Computed properties of W2Se3Te (Cm)

This crystal was modelled from W2Se3Te (Imm2; itself made from WSe2 by substitution) by rearranging the Se and Te atoms into a pattern of space group Cm.

Method
Structure relaxed by rVV10 in a DFT program.

Computing times, on virtual CPUs of a shared Intel Xeon (Granite Rapids) server
Method | k-points | One run
rVV10 | 7×7×7 | 3.1 min on 6 CPUs
One run is the wall time to compute the 12-atom cell from scratch, at fixed geometry with those k-points, plus any analysis of its bands, orbitals and charges, which differs between methods.

Spin-orbit coupling is left out of the properties listed below, though the crystal holds Te and W. The geometry comes from the rVV10 functional, which tends to make lattice constants too large, by up to about 3%.

Structure
data_W2Se3Te
_symmetry_space_group_name_H-M 'Cm'
_symmetry_Int_Tables_number 8
_cell_length_a 27.728
_cell_length_b 3.413
_cell_length_c 5.898
_cell_angle_alpha 90
_cell_angle_beta 102.07
_cell_angle_gamma 90
loop_
_atom_site_label
_atom_site_fract_x
_atom_site_fract_y
_atom_site_fract_z
Se1 0.9359 0 0.6077
Se2 0.0606 0 0.7277
Se3 0.3106 0 0.6435
Se4 0.4377 0 0.105
Se5 0.6877 0 0.0231
Te1 0.5686 0 0.2356
Se6 0.1862 0 0.5214
Te2 0.819 0 0.1526
W1 0.9982 0 0.3382
W2 0.2486 0 0.9121
W3 0.4985 0 0.8283
W4 0.7485 0 0.4203

Properties
Property | rVV10
Band gap (eV) | 0.86
Formation energy (eV/atom) | −0.324
Volume per atom (Å³) | 22.74
Harmonic-mean hole mass (m_e) | 1.00

In rVV10 the gap is indirect; the valence edge is mainly W d; the conduction edge is mainly W d.